Ir4CuPt3 (Fmm2)

Ir4CuPt3 was derived from IrNi (Pmmn) by replacing 25% of the Ni by Cu in an ordered pattern, then replacing Ni by Pt.

How was it computed?
VASP relaxed the cell in r2SCAN, with PBE PAW potentials (Cu, Ir, Pt), a 500 eV cutoff, Gaussian smearing of 0.1 eV. A copy was also relaxed with the machine-learned potential PET-OMat-S and BEEF-vdW (VASP).

Computing times, on virtual CPUs of a shared Intel Xeon server
Method | k-points | One run
r2SCAN (VASP) | 9×9×9 | not given
r2SCAN (GPAW) | 9×9×9 | 12 min on 8 CPUs
BEEF-vdW (VASP) | 9×9×9 | not given
PET-OMat-S | n/a | under 1 s on 1 CPU
One run is the wall time to compute the 8-atom cell from scratch, at fixed geometry with those k-points, plus any analysis of its bands, orbitals and charges, which differs between methods.

BEEF-vdW is a GGA with nonlocal correlation for dispersion forces, fitted with surface chemistry in mind. The density of states is a broadened average over interpolated bands, and can be 20% or more from the value at the Fermi level itself.

Where are the atoms?
The crystal is orthorhombic (Fmm2). Its primitive cell in POSCAR format:
Ir4CuPt3
1.0
0 4.4534 -4.7526
-2.7296 0 -4.7526
-2.7296 4.4534 0
Cu Pt Ir
1 3 4
Direct
0.96 0.96 0.04
0.4561 0.4561 0.5439
0.0411 0.0411 0.4589
0.5411 0.5411 0.9589
0.0385 0.5399 0.4601
0.5399 0.0385 0.9615
0.9602 0.4631 0.0398
0.4631 0.9602 0.5369

What does the calculation predict?
Property | Method and value
Formation energy (eV/atom) | r2SCAN gives 0.087, PET-OMat-S gives 0.076, BEEF-vdW gives 0.091
Volume per atom (Å³) | r2SCAN gives 14.44, PET-OMat-S gives 14.68, BEEF-vdW gives 14.90
Bulk modulus (GPa) | PET-OMat-S gives 272
Density of states at E_F (states/eV per atom) | r2SCAN gives 1.21, BEEF-vdW gives 1.36

It has no band gap in r2SCAN, and the states at the Fermi level are mainly Ir d and Pt d.

What is known of its stability?
At 0 K, PET-OMat-S finds no imaginary vibration in a supercell of 64 atoms. In r2SCAN it is unstable against its elements.